Orthorhombic Co5Ga3GeSi from first principles

The starting structure is that of Ni5Ga3Ge2 (Cmcm), with Ni replaced by Co, and the Ge on one of its sites replaced by Si.

Method
VASP relaxed the atoms and the lattice in PBE, with PBE PAW potentials (Si, Co, Ga_d, Ge_d), a 520 eV cutoff, Gaussian smearing of 0.1 eV and 7×7×3 k-points along the computed cell's own vectors. The spins are collinear and spin–orbit coupling is left out, so no moment has an orbital part. An atom's moment is the part within a sphere round it, so the atoms' moments needn't add up to the cell's. In a test, a search of spin orders like the one below ended with antiparallel spins for three in four known antiferromagnets, and with parallel ones for seven in eight ferromagnets.

Computing times, on virtual CPUs of a shared server
Method | k-points | Work | Runs | Total CPU time
PBE (VASP) | 7×7×3 | 1 cell of 20 atoms, relaxed | 5 | 6.6 h
A total includes any relaxation, mostly from another method's geometry, and further runs for band edges, spin states, other properties or references, whose cells and meshes can differ.

The PBE formation energy is against the pure elements, each relaxed by the same method, and has no fitted corrections. In a test on known compounds, such values lay typically 0.05 eV per atom from measured enthalpies, and over 0.18 in one case of ten. It doesn't show whether the crystal is stable against other compounds.

Structure
The crystal is orthorhombic, Cmcm (No. 63), with a = 3.830 Å, b = 12.075 Å, c = 11.019 Å. These and the sites are of the conventional cell, and the computed one has 20 atoms.

Element | Site | Position | Spin moment in PBE (μB)
Si | 4c | 0, 0.2015, 3/4 | 0.00
Co | 8f | 0, 0.3405, 0.1339 | 0.17
Co | 8f | 0, 0.0207, 0.6344 | 0.24
Co | 4c | 0, 0.1669, 1/4 | 0.17
Ga | 8f | 0, 0.1685, 0.0245 | −0.01
Ga | 4b | 0, 1/2, 0 | −0.01
Ge | 4c | 0, 0.5449, 1/4 | −0.01

Results
Net spin moment of the 20-atom cell: PBE gives 1.88 μB
Formation energy: PBE gives −0.263 eV/atom
Volume: PBE gives 12.74 Å³ per atom

In PBE the state given has parallel spins, and no gap or one of under 0.1 eV. Its spins started with sizes of 2.5 μB on Co. The crystal was first relaxed from a start with parallel spins, and two other patterns of signs were then tried at that geometry. The first state is the one given. The nearest other had antiparallel spins that cancel, and lay 2 meV per atom of Co above it. So small a difference leaves the true order open. The relaxation kept the symmetry of the atoms and their starting spins. Any distortions of under 0.02 Å were then averaged out.